Relaxed structures: Hf2Zr2CN3

One point defect at a time was put into Hf2Zr2CN3: N-on-C antisite; Zr vacancy. The perfect cell has 32 atoms. Its lattice was held, and the atoms relaxed.

A neutral N-on-C antisite in Hf2Zr2CN3 (P-3m1), 32-atom cell, relaxed in PBEsol (Quantum ESPRESSO):
{"group": "P-3m1", "cell": {"a": 6.334, "c": 10.88}, "sites": [["C", "3f", 0, 0.5, 0.5], ["Hf", "2d", "1/3", "2/3", 0.6221], ["Hf", "6i", 0.1667, 0.3333, 0.3775], ["N", "1a", 0, 0, 0], ["N", "1b", 0, 0, 0.5], ["N", "2c", 0, 0, 0.2509], ["N", "3e", 0, 0.5, 0], ["N", "6i", 0.0021, 0.501, 0.2492], ["Zr", "2d", "1/3", "2/3", 0.1254], ["Zr", "6i", 0.1668, 0.3335, 0.8749]]}

A neutral Zr vacancy in Hf2Zr2CN3 (P-3m1), 32-atom cell, relaxed in PBEsol (Quantum ESPRESSO):
{"group": "P3m1", "cell": {"a": 6.334, "c": 10.88}, "sites": [["C", "1c", "2/3", "1/3", 0.4974], ["C", "3d", 0.1656, 0.3312, 0.5008], ["Hf", "1a", 0, 0, 0.6232], ["Hf", "1b", "1/3", "2/3", 0.3813], ["Hf", "3d", 0.3294, 0.1647, 0.375], ["Hf", "3d", 0.5009, 0.0018, 0.6227], ["N", "1c", "2/3", "1/3", 0.0021], ["N", "1c", "2/3", "1/3", 0.2459], ["N", "1c", "2/3", "1/3", 0.7528], ["N", "3d", 0.1655, 0.3309, 0.7501], ["N", "3d", 0.175, 0.35, 0.2529], ["N", "3d", 0.1754, 0.3508, 0.9952], ["Zr", "1b", "1/3", "2/3", 0.8705], ["Zr", "3d", 0.0115, 0.5058, 0.1271], ["Zr", "3d", 0.3292, 0.1646, 0.8764]]}
